Relaxed structures: Co2Pd

A uniaxial stress strained Co2Pd along [0001]. Positive strain is tensile. Indices refer to the conventional cell of the ordered crystal (P-3m1). On the cubic axes of the simpler crystal in which Co and Pd aren't told apart, [0001] is of the type <111>. The atoms and the rest of the lattice relaxed, so that the only stress is the imposed one.

Co2Pd (P-3m1), -1.5% uniaxial strain along [0001], spin-polarized, relaxed in PBE (VASP):
{"group": "P-3m1", "cell": {"a": 2.639, "c": 6.207}, "sites": [["Co", "2d", "1/3", "2/3", 0.6506], ["Pd", "1a", 0, 0, 0]]}

Co2Pd (P-3m1), -0.75% uniaxial strain along [0001], spin-polarized, relaxed in PBE (VASP):
{"group": "P-3m1", "cell": {"a": 2.634, "c": 6.254}, "sites": [["Co", "2d", "1/3", "2/3", 0.6504], ["Pd", "1a", 0, 0, 0]]}

Co2Pd (P-3m1), +0.75% uniaxial strain along [0001], spin-polarized, relaxed in PBE (VASP):
{"group": "P-3m1", "cell": {"a": 2.624, "c": 6.349}, "sites": [["Co", "2d", "1/3", "2/3", 0.6501], ["Pd", "1a", 0, 0, 0]]}

Co2Pd (P-3m1), +1.5% uniaxial strain along [0001], spin-polarized, relaxed in PBE (VASP):
{"group": "P-3m1", "cell": {"a": 2.62, "c": 6.396}, "sites": [["Co", "2d", "1/3", "2/3", 0.6499], ["Pd", "1a", 0, 0, 0]]}

Co2Pd (P-3m1), +1.5% uniaxial strain along [0001], other dimensions held, spin-polarized, relaxed in PBE (VASP):
{"group": "P-3m1", "cell": {"a": 2.629, "c": 6.396}, "sites": [["Co", "2d", "1/3", "2/3", 0.6499], ["Pd", "1a", 0, 0, 0]]}
